Relaxed structures: GdVO4

Biaxial strain was applied to GdVO4 in the (001) plane. Positive strain is tensile. The atoms and the rest of the lattice relaxed, so that the only stress is the imposed one.

GdVO4 (I41/amd), -2% biaxial strain in the (001) plane, spin-polarized, relaxed in PBE (VASP):
{"group": "I4_1/amd", "origin": 2, "cell": {"a": 7.134, "c": 6.457}, "sites": [["Gd", "4a", 0, 0.25, 0.875], ["O", "16h", 0, 0.0655, 0.2039], ["V", "4b", 0, 0.25, 0.375]]}

GdVO4 (I41/amd), -1% biaxial strain in the (001) plane, spin-polarized, relaxed in PBE (VASP):
{"group": "I4_1/amd", "origin": 2, "cell": {"a": 7.207, "c": 6.415}, "sites": [["Gd", "4a", 0, 0.25, 0.875], ["O", "16h", 0, 0.0665, 0.2033], ["V", "4b", 0, 0.25, 0.375]]}

GdVO4 (I41/amd), +1% biaxial strain in the (001) plane, spin-polarized, relaxed in PBE (VASP):
{"group": "I4_1/amd", "origin": 2, "cell": {"a": 7.353, "c": 6.344}, "sites": [["Gd", "4a", 0, 0.25, 0.875], ["O", "16h", 0, 0.0687, 0.2021], ["V", "4b", 0, 0.25, 0.375]]}

GdVO4 (I41/amd), +2% biaxial strain in the (001) plane, spin-polarized, relaxed in PBE (VASP):
{"group": "I4_1/amd", "origin": 2, "cell": {"a": 7.426, "c": 6.313}, "sites": [["Gd", "4a", 0, 0.25, 0.875], ["O", "16h", 0, 0.0699, 0.2015], ["V", "4b", 0, 0.25, 0.375]]}

GdVO4 (I41/amd), +2% biaxial strain in the (001) plane, other dimensions held, spin-polarized, relaxed in PBE (VASP):
{"group": "I4_1/amd", "origin": 2, "cell": {"a": 7.426, "c": 6.378}, "sites": [["Gd", "4a", 0, 0.25, 0.875], ["O", "16h", 0, 0.0701, 0.2021], ["V", "4b", 0, 0.25, 0.375]]}
